Relaxed structures: HfMo2CrN4

One point defect at a time was put into HfMo2CrN4: N vacancy (site 4 of 8); Hf vacancy (site 2 of 2); Cr-on-Hf antisite (site 2 of 2). The perfect cell has 32 atoms. Its lattice was held, and the atoms relaxed.

HfMo2CrN4 (Pm), spin-polarized, relaxed in r2SCAN:
{"group": "Pm", "cell": {"a": 5.072, "b": 2.937, "c": 11.004, "beta": 90.04}, "sites": [["Cr", "1a", 0.5067, 0, 0.5056], ["Cr", "1b", 0.9933, 0.5, 0.5028], ["Hf", "1a", 0.4982, 0, 0.2582], ["Hf", "1b", 0.0038, 0.5, 0.2558], ["Mo", "1a", 0.4704, 0, 0.7436], ["Mo", "1a", 0.5281, 0, 0.9959], ["Mo", "1b", 0.0312, 0.5, 0.7422], ["Mo", "1b", 0.9722, 0.5, 0.9949], ["N", "1a", 0.1614, 0, 0.611], ["N", "1a", 0.1658, 0, 0.1187], ["N", "1a", 0.8349, 0, 0.3909], ["N", "1a", 0.835, 0, 0.8605], ["N", "1b", 0.3346, 0.5, 0.8774], ["N", "1b", 0.3355, 0.5, 0.3937], ["N", "1b", 0.6643, 0.5, 0.1272], ["N", "1b", 0.6646, 0.5, 0.6216]]}

HfMo2CrN4 (Pm), spin-polarized, relaxed in PBEsol:
{"group": "Pm", "cell": {"a": 4.971, "b": 2.896, "c": 11.012, "beta": 90.08}, "sites": [["Cr", "1a", 0.5125, 0, 0.5058], ["Cr", "1b", 0.9854, 0.5, 0.5049], ["Hf", "1a", 0.4989, 0, 0.259], ["Hf", "1b", 0.0034, 0.5, 0.2575], ["Mo", "1a", 0.4796, 0, 0.7418], ["Mo", "1a", 0.5183, 0, 0.9952], ["Mo", "1b", 0.0197, 0.5, 0.7414], ["Mo", "1b", 0.9829, 0.5, 0.9952], ["N", "1a", 0.1606, 0, 0.6111], ["N", "1a", 0.1666, 0, 0.1177], ["N", "1a", 0.8356, 0, 0.8625], ["N", "1a", 0.8356, 0, 0.3935], ["N", "1b", 0.3358, 0.5, 0.8727], ["N", "1b", 0.3362, 0.5, 0.3973], ["N", "1b", 0.6641, 0.5, 0.1242], ["N", "1b", 0.6648, 0.5, 0.6203]]}

A neutral N vacancy (site 4 of 8) in HfMo2CrN4 (Pm), 32-atom cell, spin-polarized, relaxed in r2SCAN:
31
Lattice="2.9368 5.0716 -0.0017 2.9368 -5.0716 0.0017 -2.9368 0.0039 -11.0041" pbc="T T T"
N 0 -1.676 -9.656
N -1.461 0.864 -9.714
N 1.461 0.864 -9.714
N 0 3.377 -9.6
Hf 1.47 -2.536 -8.16
Hf 0 0.031 -8.177
Hf 2.937 0.029 -8.192
Hf 1.467 2.536 -8.162
N 1.47 -0.834 -6.693
N 0 1.702 -6.665
N 2.937 1.704 -6.673
N 1.467 4.237 -6.695
Cr 1.448 -2.538 -5.46
Cr 0 -0.047 -5.45
Cr 2.937 0.012 -5.483
Cr 1.489 2.534 -5.462
N 1.459 -4.255 -4.241
N 2.937 -1.727 -4.244
N 1.478 0.816 -4.242
N 0 -1.715 -4.133
Mo 2.937 -0.105 -2.875
Mo 1.603 -2.613 -2.843
Mo 0 0.171 -2.825
Mo 1.334 2.459 -2.845
N 1.464 -0.829 -1.502
N 4.41 -0.829 -1.502
N 2.937 -3.379 -1.315
Mo 2.937 4.916 -0.067
Mo 1.453 -2.384 -0.022
Mo 4.421 -2.384 -0.022
Mo 2.937 -0.053 -0.022

A neutral N vacancy (site 4 of 8) in HfMo2CrN4 (Pm), 32-atom cell, spin-polarized, relaxed in PBEsol:
31
Lattice="2.8959 4.9707 -0.0035 2.8959 -4.9707 0.0035 -2.8959 0.0076 -11.0121" pbc="T T T"
N 0 -1.639 -9.694
N -1.444 0.846 -9.725
N 1.444 0.846 -9.725
N 0 3.303 -9.66
Hf 1.453 -2.48 -8.158
Hf 0 0.026 -8.167
Hf 2.896 0.019 -8.183
Hf 1.443 2.491 -8.161
N 1.452 -0.816 -6.662
N 2.896 1.677 -6.655
N 1.444 4.154 -6.666
N 0 1.663 -6.639
Cr 1.415 -2.479 -5.456
Cr 2.896 0.045 -5.466
Cr 1.481 2.492 -5.46
Cr 0 -0.076 -5.443
N 1.437 -4.166 -4.237
N 0 -1.687 -4.161
N 2.896 -1.677 -4.239
N 1.459 0.805 -4.24
Mo 1.541 -2.515 -2.865
Mo 2.896 -0.079 -2.877
Mo 1.355 2.456 -2.869
Mo 0 0.1 -2.838
N 1.438 -0.812 -1.489
N 4.353 -0.812 -1.489
N 2.896 -3.319 -1.385
Mo 2.896 4.878 -0.067
Mo 1.457 -2.391 -0.029
Mo 4.335 -2.391 -0.029
Mo 2.896 -0.027 -0.034

A neutral Hf vacancy (site 2 of 2) in HfMo2CrN4 (Pm), 32-atom cell, spin-polarized, relaxed in r2SCAN:
31
Lattice="2.9368 5.0716 -0.0017 2.9368 -5.0716 0.0017 -2.9368 0.0039 -11.0041" pbc="T T T"
Mo 1.468 -2.36 -10.914
N -1.468 0.787 -9.721
N -0.046 -1.676 -9.6
N 1.468 0.841 -9.638
N 0.046 3.396 -9.602
Hf 0 0.036 -8.17
Hf 2.937 0.036 -8.17
Hf 1.468 2.541 -8.15
N 1.468 -0.775 -6.738
N 0.056 1.663 -6.695
N 2.88 1.663 -6.695
N 1.468 4.229 -6.743
Cr 1.468 -2.529 -5.703
Cr 0.018 -0.031 -5.481
Cr 2.919 -0.031 -5.481
Cr 1.468 2.517 -5.434
N 1.468 -4.211 -4.314
N -0.003 -1.701 -4.156
N 2.94 -1.701 -4.156
N 1.468 0.793 -4.235
Mo 1.468 -2.664 -2.87
Mo -0.089 0.155 -2.832
Mo 3.026 0.155 -2.832
Mo 1.468 2.387 -2.79
N 4.405 -0.868 -1.482
N 1.468 -0.824 -1.545
N 2.937 -3.367 -1.322
N 2.937 1.705 -1.324
Mo 1.468 -2.334 -0.036
Mo 0.081 -0.155 -0.04
Mo 2.856 -0.155 -0.04

A neutral Hf vacancy (site 2 of 2) in HfMo2CrN4 (Pm), 32-atom cell, spin-polarized, relaxed in PBEsol:
31
Lattice="2.8959 4.9707 -0.0035 2.8959 -4.9707 0.0035 -2.8959 0.0076 -11.0121" pbc="T T T"
Mo 1.448 -2.359 -10.939
N -1.448 0.779 -9.75
N 1.448 0.822 -9.686
N -0.02 -1.659 -9.63
N 0.02 3.311 -9.634
Hf -0.004 0.047 -8.168
Hf 2.899 0.047 -8.168
Hf 1.448 2.51 -8.156
N 1.448 -0.761 -6.69
N 1.448 4.166 -6.72
N 0.043 1.658 -6.643
N 2.853 1.658 -6.643
Cr 1.448 -2.459 -5.676
Cr -0.006 -0.041 -5.464
Cr 2.902 -0.041 -5.464
Cr 1.448 2.525 -5.447
N 1.448 -4.165 -4.252
N 1.448 0.803 -4.278
N 0.008 -1.668 -4.186
N 2.888 -1.668 -4.186
Mo 1.448 -2.563 -2.889
Mo 0.019 0.084 -2.836
Mo 2.877 0.084 -2.836
Mo 1.448 2.384 -2.816
N 1.448 -0.811 -1.485
N 4.344 -0.841 -1.508
N 2.896 -3.3 -1.385
N 2.896 1.67 -1.388
Mo 1.448 -2.358 -0.04
Mo 2.914 -0.113 -0.03
Mo 2.878 4.858 -0.033

A neutral Cr-on-Hf antisite (site 2 of 2) in HfMo2CrN4 (Pm), 32-atom cell, spin-polarized, relaxed in r2SCAN:
32
Lattice="2.9368 5.0716 -0.0017 2.9368 -5.0716 0.0017 -2.9368 0.0039 -11.0041" pbc="T T T"
N -1.468 0.868 -9.652
N 1.468 0.856 -9.656
N 0.037 -1.708 -9.538
N -0.037 3.364 -9.54
Cr 1.468 -2.551 -8.175
Hf -0.007 0.042 -8.178
Hf 2.944 0.042 -8.178
Hf 1.468 2.544 -8.161
N 1.468 -0.866 -6.777
N -0.024 1.726 -6.749
N 2.961 1.726 -6.749
N 1.468 4.245 -6.733
Cr 1.468 -2.504 -5.517
Cr -0.017 -0.043 -5.479
Cr 2.953 -0.043 -5.479
Cr 1.468 2.591 -5.443
N 1.468 -4.269 -4.263
N 1.468 0.846 -4.333
N 0.016 -1.702 -4.196
N 2.921 -1.702 -4.196
Mo 1.468 -2.69 -2.825
Mo 0.081 0.151 -2.83
Mo 2.856 0.151 -2.83
Mo 1.468 2.393 -2.812
N 4.405 -0.851 -1.546
N 1.468 -0.843 -1.474
N 2.946 -3.385 -1.334
N 2.928 1.687 -1.336
Mo 1.468 -2.399 -0.021
Mo 4.405 -2.41 0.001
Mo 3.019 -0.141 -0.028
Mo 2.854 4.931 -0.03

A neutral Cr-on-Hf antisite (site 2 of 2) in HfMo2CrN4 (Pm), 32-atom cell, spin-polarized, relaxed in PBEsol:
32
Lattice="2.8959 4.9707 -0.0035 2.8959 -4.9707 0.0035 -2.8959 0.0076 -11.0121" pbc="T T T"
N 1.448 0.831 -9.701
N -1.448 0.876 -9.653
N 0.033 -1.678 -9.584
N -0.033 3.293 -9.588
Cr 1.448 -2.495 -8.181
Hf -0.003 0.032 -8.17
Hf 2.898 0.032 -8.17
Hf 1.448 2.485 -8.161
N 1.448 -0.854 -6.754
N -0.037 1.701 -6.714
N 2.933 1.701 -6.714
N 1.448 4.156 -6.705
Cr 1.448 -2.436 -5.534
Cr -0.008 -0.063 -5.46
Cr 2.904 -0.063 -5.46
Cr 1.448 2.558 -5.458
N 1.448 -4.171 -4.292
N 1.448 0.805 -4.299
N 0.008 -1.667 -4.201
N 2.888 -1.667 -4.201
Mo 1.448 -2.584 -2.849
Mo -0.009 0.093 -2.838
Mo 2.905 0.093 -2.838
Mo 1.448 2.4 -2.841
N 1.448 -0.822 -1.5
N 4.344 -0.817 -1.472
N 2.901 -3.303 -1.373
N 2.891 1.668 -1.377
Mo 1.448 -2.383 -0.028
Mo 4.344 -2.403 -0.002
Mo 2.861 -0.09 -0.025
Mo 2.93 4.88 -0.029
